Relaxed structures: Y2AuZn7

In Y2AuZn7, one Zn atom in 21 (site 2 of 5) was replaced by Al or In. All runs used one cell of 30 atoms, in which the atoms and the lattice relaxed.

Y2AuZn7 (C222), relaxed in r2SCAN (doubtful: the k-mesh, or the interpolation on it, may be too coarse):
{"group": "C222", "cell": {"a": 5.85, "b": 5.876, "c": 10.486}, "sites": [["Au", "2a", 0, 0, 0], ["Y", "4k", 0.25, 0.25, 0.7451], ["Zn", "2b", 0, 0.5, 0], ["Zn", "2c", 0, 0.5, 0.5], ["Zn", "2d", 0, 0, 0.5], ["Zn", "4k", 0.25, 0.25, 0.1421], ["Zn", "4k", 0.25, 0.25, 0.3698]]}

Y2AuZn7 (C222), relaxed in PBEsol (doubtful: it relaxed to a cell whose proportions differ from the given one's by over 8%):
{"group": "C222", "cell": {"a": 5.654, "b": 5.671, "c": 10.965}, "sites": [["Au", "2a", 0, 0, 0], ["Y", "4k", 0.25, 0.25, 0.7453], ["Zn", "2b", 0, 0.5, 0], ["Zn", "2c", 0, 0.5, 0.5], ["Zn", "2d", 0, 0, 0.5], ["Zn", "4k", 0.25, 0.25, 0.1459], ["Zn", "4k", 0.25, 0.25, 0.3643]]}

Y2AuZn7 (C222), relaxed in r2SCAN+rVV10 (doubtful: the k-mesh, or the interpolation on it, may be too coarse):
{"group": "C222", "cell": {"a": 5.828, "b": 5.847, "c": 10.438}, "sites": [["Au", "2a", 0, 0, 0], ["Y", "4k", 0.25, 0.25, 0.7449], ["Zn", "2b", 0, 0.5, 0], ["Zn", "2c", 0, 0.5, 0.5], ["Zn", "2d", 0, 0, 0.5], ["Zn", "4k", 0.25, 0.25, 0.1423], ["Zn", "4k", 0.25, 0.25, 0.37]]}

Y2AuZn7 (C222), relaxed in HSE06 (doubtful: the k-mesh, or the interpolation on it, may be too coarse):
{"group": "C222", "cell": {"a": 5.888, "b": 5.904, "c": 10.708}, "sites": [["Au", "2a", 0, 0, 0], ["Y", "4k", 0.25, 0.25, 0.7458], ["Zn", "2b", 0, 0.5, 0], ["Zn", "2c", 0, 0.5, 0.5], ["Zn", "2d", 0, 0, 0.5], ["Zn", "4k", 0.25, 0.25, 0.1421], ["Zn", "4k", 0.25, 0.25, 0.368]]}

Y2AuZn7 (C222), relaxed in HISS (doubtful: the k-mesh, or the interpolation on it, may be too coarse):
{"group": "C222", "cell": {"a": 5.881, "b": 5.898, "c": 10.646}, "sites": [["Au", "2a", 0, 0, 0], ["Y", "4k", 0.25, 0.25, 0.746], ["Zn", "2b", 0, 0.5, 0], ["Zn", "2c", 0, 0.5, 0.5], ["Zn", "2d", 0, 0, 0.5], ["Zn", "4k", 0.25, 0.25, 0.1416], ["Zn", "4k", 0.25, 0.25, 0.3685]]}

Al substituting for Zn (site 2 of 5) in Y2AuZn7 (C222), 1 in 21, relaxed in r2SCAN (doubtful: the k-mesh, or the interpolation on it, may be too coarse):
{"group": "C222", "cell": {"a": 5.757, "b": 17.22, "c": 10.912}, "sites": [["Al", "2d", 0, 0, 0.5], ["Au", "2b", 0, 0.5, 0], ["Au", "4g", 0, 0.167, 0], ["Y", "4k", 0.25, 0.25, 0.2557], ["Y", "8l", 0.2492, 0.0831, 0.745], ["Zn", "2a", 0, 0, 0], ["Zn", "2c", 0, 0.5, 0.5], ["Zn", "4g", 0, 0.3328, 0], ["Zn", "4h", 0, 0.1658, 0.5], ["Zn", "4h", 0, 0.3334, 0.5], ["Zn", "4k", 0.25, 0.25, 0.633], ["Zn", "4k", 0.25, 0.25, 0.8542], ["Zn", "8l", 0.2462, 0.4158, 0.3644], ["Zn", "8l", 0.2496, 0.4163, 0.1442]]}

Al substituting for Zn (site 2 of 5) in Y2AuZn7 (C222), 1 in 21, relaxed in PBEsol (doubtful: the k-mesh, or the interpolation on it, may be too coarse):
{"group": "C222", "cell": {"a": 5.687, "b": 17.011, "c": 10.929}, "sites": [["Al", "2d", 0, 0, 0.5], ["Au", "2b", 0, 0.5, 0], ["Au", "4g", 0, 0.1669, 0], ["Y", "4k", 0.25, 0.25, 0.2549], ["Y", "8l", 0.2489, 0.0832, 0.7453], ["Zn", "2a", 0, 0, 0], ["Zn", "2c", 0, 0.5, 0.5], ["Zn", "4g", 0, 0.3329, 0], ["Zn", "4h", 0, 0.1663, 0.5], ["Zn", "4h", 0, 0.333, 0.5], ["Zn", "4k", 0.25, 0.25, 0.6347], ["Zn", "4k", 0.25, 0.25, 0.8538], ["Zn", "8l", 0.2459, 0.4156, 0.3636], ["Zn", "8l", 0.2495, 0.4165, 0.1452]]}

Al substituting for Zn (site 2 of 5) in Y2AuZn7 (C222), 1 in 21, relaxed in r2SCAN+rVV10 (doubtful: the k-mesh, or the interpolation on it, may be too coarse):
{"group": "C222", "cell": {"a": 5.829, "b": 17.46, "c": 10.513}, "sites": [["Al", "2d", 0, 0, 0.5], ["Au", "2b", 0, 0.5, 0], ["Au", "4g", 0, 0.1688, 0], ["Y", "4k", 0.25, 0.25, 0.258], ["Y", "8l", 0.2494, 0.0833, 0.7481], ["Zn", "2a", 0, 0, 0], ["Zn", "2c", 0, 0.5, 0.5], ["Zn", "4g", 0, 0.3311, 0], ["Zn", "4h", 0, 0.1641, 0.5], ["Zn", "4h", 0, 0.335, 0.5], ["Zn", "4k", 0.25, 0.25, 0.627], ["Zn", "4k", 0.25, 0.25, 0.8536], ["Zn", "8l", 0.2461, 0.4163, 0.3653], ["Zn", "8l", 0.25, 0.4157, 0.1397]]}

Al substituting for Zn (site 2 of 5) in Y2AuZn7 (C222), 1 in 21, relaxed in HSE06 (doubtful: the k-mesh, or the interpolation on it, may be too coarse):
{"group": "C222", "cell": {"a": 5.78, "b": 17.304, "c": 11.147}, "sites": [["Al", "2d", 0, 0, 0.5], ["Au", "2b", 0, 0.5, 0], ["Au", "4g", 0, 0.1663, 0], ["Y", "4k", 0.25, 0.25, 0.254], ["Y", "8l", 0.2487, 0.0831, 0.7441], ["Zn", "2a", 0, 0, 0], ["Zn", "2c", 0, 0.5, 0.5], ["Zn", "4g", 0, 0.3334, 0], ["Zn", "4h", 0, 0.1665, 0.5], ["Zn", "4h", 0, 0.3328, 0.5], ["Zn", "4k", 0.25, 0.25, 0.6361], ["Zn", "4k", 0.25, 0.25, 0.8553], ["Zn", "8l", 0.2468, 0.4158, 0.3636], ["Zn", "8l", 0.2492, 0.4166, 0.145]]}

In substituting for Zn (site 2 of 5) in Y2AuZn7 (C222), 1 in 21, relaxed in r2SCAN (doubtful: the k-mesh, or the interpolation on it, may be too coarse):
{"group": "C222", "cell": {"a": 5.789, "b": 17.321, "c": 10.934}, "sites": [["Au", "2b", 0, 0.5, 0], ["Au", "4g", 0, 0.1673, 0], ["In", "2d", 0, 0, 0.5], ["Y", "4k", 0.25, 0.25, 0.2529], ["Y", "8l", 0.248, 0.0837, 0.7492], ["Zn", "2a", 0, 0, 0], ["Zn", "2c", 0, 0.5, 0.5], ["Zn", "4g", 0, 0.3326, 0], ["Zn", "4h", 0, 0.1687, 0.5], ["Zn", "4h", 0, 0.3315, 0.5], ["Zn", "4k", 0.25, 0.25, 0.6354], ["Zn", "4k", 0.25, 0.25, 0.8557], ["Zn", "8l", 0.2358, 0.4121, 0.3613], ["Zn", "8l", 0.2499, 0.0834, 0.1423]]}

In substituting for Zn (site 2 of 5) in Y2AuZn7 (C222), 1 in 21, relaxed in PBEsol (doubtful: the k-mesh, or the interpolation on it, may be too coarse):
{"group": "C222", "cell": {"a": 5.711, "b": 17.075, "c": 10.985}, "sites": [["Au", "2b", 0, 0.5, 0], ["Au", "4g", 0, 0.167, 0], ["In", "2d", 0, 0, 0.5], ["Y", "4k", 0.25, 0.25, 0.2515], ["Y", "8l", 0.2471, 0.0835, 0.7492], ["Zn", "2a", 0, 0, 0], ["Zn", "2c", 0, 0.5, 0.5], ["Zn", "4g", 0, 0.3329, 0], ["Zn", "4h", 0, 0.1691, 0.5], ["Zn", "4h", 0, 0.3313, 0.5], ["Zn", "4k", 0.25, 0.25, 0.6374], ["Zn", "4k", 0.25, 0.25, 0.8552], ["Zn", "8l", 0.2355, 0.412, 0.3602], ["Zn", "8l", 0.2498, 0.4167, 0.1435]]}

In substituting for Zn (site 2 of 5) in Y2AuZn7 (C222), 1 in 21, relaxed in r2SCAN+rVV10 (doubtful: the k-mesh, or the interpolation on it, may be too coarse):
{"group": "C222", "cell": {"a": 5.863, "b": 17.543, "c": 10.546}, "sites": [["Au", "2b", 0, 0.5, 0], ["Au", "4g", 0, 0.1686, 0], ["In", "2d", 0, 0, 0.5], ["Y", "4k", 0.25, 0.25, 0.2541], ["Y", "8l", 0.2491, 0.0838, 0.7522], ["Zn", "2a", 0, 0, 0], ["Zn", "2c", 0, 0.5, 0.5], ["Zn", "4g", 0, 0.3314, 0], ["Zn", "4h", 0, 0.1672, 0.5], ["Zn", "4h", 0, 0.3324, 0.5], ["Zn", "4k", 0.25, 0.25, 0.6307], ["Zn", "4k", 0.25, 0.25, 0.8563], ["Zn", "8l", 0.2357, 0.4125, 0.3623], ["Zn", "8l", 0.2491, 0.0839, 0.1379]]}

In substituting for Zn (site 2 of 5) in Y2AuZn7 (C222), 1 in 21, relaxed in HSE06 (doubtful: the k-mesh, or the interpolation on it, may be too coarse):
{"group": "C222", "cell": {"a": 5.803, "b": 17.348, "c": 11.222}, "sites": [["Au", "2b", 0, 0.5, 0], ["Au", "4g", 0, 0.167, 0], ["In", "2d", 0, 0, 0.5], ["Y", "4k", 0.25, 0.25, 0.2508], ["Y", "8l", 0.2469, 0.0834, 0.749], ["Zn", "2a", 0, 0, 0], ["Zn", "2c", 0, 0.5, 0.5], ["Zn", "4g", 0, 0.333, 0], ["Zn", "4h", 0, 0.169, 0.5], ["Zn", "4h", 0, 0.3317, 0.5], ["Zn", "4k", 0.25, 0.25, 0.6384], ["Zn", "4k", 0.25, 0.25, 0.856], ["Zn", "8l", 0.2366, 0.4125, 0.3594], ["Zn", "8l", 0.2497, 0.4167, 0.1428]]}

In substituting for Zn (site 2 of 5) in Y2AuZn7 (C222), 1 in 21, relaxed in HISS (doubtful: the k-mesh, or the interpolation on it, may be too coarse):
{"group": "C222", "cell": {"a": 5.788, "b": 17.329, "c": 11.173}, "sites": [["Au", "2b", 0, 0.5, 0], ["Au", "4g", 0, 0.1666, 0], ["In", "2d", 0, 0, 0.5], ["Y", "4k", 0.25, 0.25, 0.2516], ["Y", "8l", 0.2472, 0.0835, 0.7479], ["Zn", "2a", 0, 0, 0], ["Zn", "2c", 0, 0.5, 0.5], ["Zn", "4g", 0, 0.3332, 0], ["Zn", "4h", 0, 0.169, 0.5], ["Zn", "4h", 0, 0.3316, 0.5], ["Zn", "4k", 0.25, 0.25, 0.638], ["Zn", "4k", 0.25, 0.25, 0.8563], ["Zn", "8l", 0.2372, 0.4125, 0.3603], ["Zn", "8l", 0.2496, 0.4168, 0.1434]]}
